Relaxed structures: Mg4CdZnO6

In Mg4CdZnO6, every O atom was replaced by S or Se. Each began in the structure of Mg4CdZnO6, and the atoms and the lattice relaxed within its symmetry.

Mg4CdZnO6 (P2/m), relaxed in PBEsol (our DFT code):
{"group": "P2/m", "cell": {"a": 5.286, "b": 3.042, "c": 7.5, "beta": 90.1}, "sites": [["Cd", "1e", 0.5, 0.5, 0], ["Mg", "2m", 0.3316, 0, 0.3388], ["Mg", "2n", 0.1656, 0.5, 0.6612], ["O", "1c", 0, 0, 0.5], ["O", "1h", 0.5, 0.5, 0.5], ["O", "2m", 0.3228, 0, 0.8118], ["O", "2n", 0.1536, 0.5, 0.1772], ["Zn", "1a", 0, 0, 0]]}

Mg4CdZnO6 (P2/m), relaxed in PBEsol+D3(BJ) (SIESTA):
{"group": "P2/m", "cell": {"a": 5.259, "b": 3.031, "c": 7.45, "beta": 90.02}, "sites": [["Cd", "1e", 0.5, 0.5, 0], ["Mg", "2m", 0.3319, 0, 0.6624], ["Mg", "2n", 0.1654, 0.5, 0.339], ["O", "1c", 0, 0, 0.5], ["O", "1h", 0.5, 0.5, 0.5], ["O", "2m", 0.321, 0, 0.1872], ["O", "2n", 0.1539, 0.5, 0.8229], ["Zn", "1a", 0, 0, 0]]}

Mg4CdZnS6 (P2/m), relaxed in PBEsol+D3(BJ) (SIESTA):
{"group": "P2/m", "cell": {"a": 6.334, "b": 3.651, "c": 8.899, "beta": 90.18}, "sites": [["Cd", "1e", 0.5, 0.5, 0], ["Mg", "2m", 0.3336, 0, 0.67], ["Mg", "2n", 0.1662, 0.5, 0.3373], ["S", "1c", 0, 0, 0.5], ["S", "1h", 0.5, 0.5, 0.5], ["S", "2m", 0.3196, 0, 0.1691], ["S", "2n", 0.1559, 0.5, 0.8366], ["Zn", "1a", 0, 0, 0]]}
